Orthorhombic YSc2In2N5 from first principles

YSc2In2N5 was built from YSc2In2N5 (I4mm; itself made from ScN by substitution) by rearranging the Sc and Y atoms into a pattern of space group Amm2.

Structure relaxed by r2SCAN in the program VASP. Also run on that structure: the hybrid HSE06 (VASP). Relaxed separately: PBEsol (VASP).

Computing times, on virtual CPUs of a shared server
Method | k-points | One run
r2SCAN (VASP) | 4×4×4 | not given
r2SCAN (GPAW) | 4×4×4 | 43 min on 8 CPUs
PBEsol (VASP) | 4×4×4 | not given
SCAN (VASP) | 4×4×4 | not given
HSE06 (VASP) | 3×2×2 | not given
One run is the wall time to compute the 20-atom cell from scratch, at fixed geometry with those k-points, plus any analysis of its bands, orbitals and charges, which differs between methods.

The HSE06 k-mesh misses a band edge, which was reached by a step of 0.31 eV along the r2SCAN bands.

The crystal is orthorhombic (Amm2). Its primitive cell in fractional coordinates:
a, b, c = 4.659, 4.661, 11.896 Å; α, β, γ = 101.3°, 90°, 90°
N 0.5 0.4008 0.8016
N 0 0.9048 0.8096
N 0 0.3018 0.6035
N 0.5 0.8068 0.6136
N 0.5 0.2025 0.4049
N 0 0.7029 0.4058
N 0 0.1014 0.2027
N 0.5 0.6022 0.2043
N 0 0.4973 0.9946
N 0.5 0.9983 0.9966
Sc 0 0.4014 0.8028
Sc 0.5 0.9018 0.8036
Sc 0 0.203 0.4061
Sc 0 0.9994 0.9988
Y 0.5 0.704 0.4079
Y 0.5 0.5019 0.0038
In 0.5 0.304 0.6079
In 0 0.8046 0.6092
In 0.5 0.1015 0.2031
In 0 0.6017 0.2034

Band gap (eV): r2SCAN gives 1.00, HSE06 gives 1.66, PBEsol gives 0.48
Formation energy (eV/atom): r2SCAN gives −1.210, PBEsol gives −1.090
Volume per atom (Å³): r2SCAN gives 12.67, PBEsol gives 12.45
Harmonic-mean electron mass (m_e): r2SCAN gives 0.344, PBEsol gives 0.281

In r2SCAN the gap is direct in this ordered cell; the valence edge is mainly N p; the conduction edge is mainly Sc d.

At 0 K, the machine-learned potential PET-OMAD-S finds no imaginary vibration in a supercell of 80 atoms. In r2SCAN another ordering, of space group I4/mmm, lies 10 meV/atom lower.